Relaxed structures: Ba2ZrTiO6

In Ba2ZrTiO6, every Ti atom was replaced by Nb, Sn, Hf or Pb. Each began in the structure of Ba2ZrTiO6, and the atoms and the lattice relaxed within its symmetry.

Ba2ZrTiO6 (P4/mmm), unstable to distortion according to a learned potential, relaxed in PBE (CP2K):
{"group": "P4/mmm", "cell": {"a": 4.164, "c": 8.254}, "sites": [["Ba", "2h", 0.5, 0.5, 0.2606], ["O", "2e", 0, 0.5, 0.5], ["O", "2f", 0, 0.5, 0], ["O", "2g", 0, 0, 0.2619], ["Ti", "1b", 0, 0, 0.5], ["Zr", "1a", 0, 0, 0]]}

Ba2ZrNbO6 (P4/mmm), relaxed in PBEsol (VASP):
{"group": "P4/mmm", "cell": {"a": 4.125, "c": 8.267}, "sites": [["Ba", "2h", 0.5, 0.5, 0.252], ["Nb", "1b", 0, 0, 0.5], ["O", "2e", 0, 0.5, 0.5], ["O", "2f", 0, 0.5, 0], ["O", "2g", 0, 0, 0.256], ["Zr", "1a", 0, 0, 0]]}

Ba2ZrPbO6 (P4/mmm), unstable to distortion according to a learned potential, relaxed in PBE (CP2K):
{"group": "P4/mmm", "cell": {"a": 4.318, "c": 8.588}, "sites": [["Ba", "2h", 0.5, 0.5, 0.247], ["O", "2e", 0, 0.5, 0.5], ["O", "2f", 0, 0.5, 0], ["O", "2g", 0, 0, 0.2425], ["Pb", "1b", 0, 0, 0.5], ["Zr", "1a", 0, 0, 0]]}

Ba2ZrPbO6 (P4/mmm), held on the lattice of Ba2ZrTiO6, relaxed in PBEsol (VASP):
{"group": "P4/mmm", "cell": {"a": 4.096, "c": 8.121}, "sites": [["Ba", "2h", 0.5, 0.5, 0.249], ["O", "2e", 0, 0.5, 0.5], ["O", "2f", 0, 0.5, 0], ["O", "2g", 0, 0, 0.2456], ["Pb", "1b", 0, 0, 0.5], ["Zr", "1a", 0, 0, 0]]}
